Crystal record: LaLi4TaN4 (P2/m)

This crystal was modelled from LaCu4TaN4 (P2/m; itself made from Li2CeN2 by substitution) by replacing Cu by Li.

The geometry is from PBE (VASP, 520 eV cutoff) under symmetry constraints. Values from the machine-learned potential PET-MAD-S 1.6 follow a separate relaxation.

Computing times, on virtual CPUs of a shared server
Method | k-points | One run
PBE (VASP) | 4×7×4 | 2.1 min on 1 CPU
PET-MAD-S 1.6 | n/a | under 1 s on 1 CPU
One run is the wall time to compute the 10-atom cell from scratch, at fixed geometry with those k-points, plus any analysis of its bands, orbitals and charges, which differs between methods.

A machine-learned potential finds that this structure, once disturbed, distorts and gains at least 59 meV per atom.

Monoclinic, P2/m (No. 10), with a = 5.498 Å, b = 3.326 Å, c = 6.263 Å, β = 93.1°
N 2n (0.219, 1/2, 0.147), 2m (0.220, 0, 0.735)
Li 2n (0.640, 1/2, 0.135), 2m (0.413, 0, 0.276)
La 1f (0, 1/2, 1/2)
Ta 1a (0, 0, 0)

La has 6 N at 2.49 to 2.57 Å; Ta has 6 N at 2.11 to 2.22 Å.

At 0 K, PET-MAD-S 1.6 finds it unstable, with imaginary vibration at the zone centre (down to 168i cm⁻¹).

Property | PBE | PET-MAD-S 1.6
Band gap (eV) | 1.16 | n/a
Formation energy (eV/atom) | −0.887 | −1.035
Volume per atom (Å³) | 11.44 | 11.27
Bulk modulus (GPa) | n/a | 101
Harmonic-mean electron mass (m_e) | 0.570 | n/a
Harmonic-mean hole mass (m_e) | 0.51 | n/a

In PBE the gap is direct; the valence edge is mainly N p; the conduction edge is mainly Ta d and N p.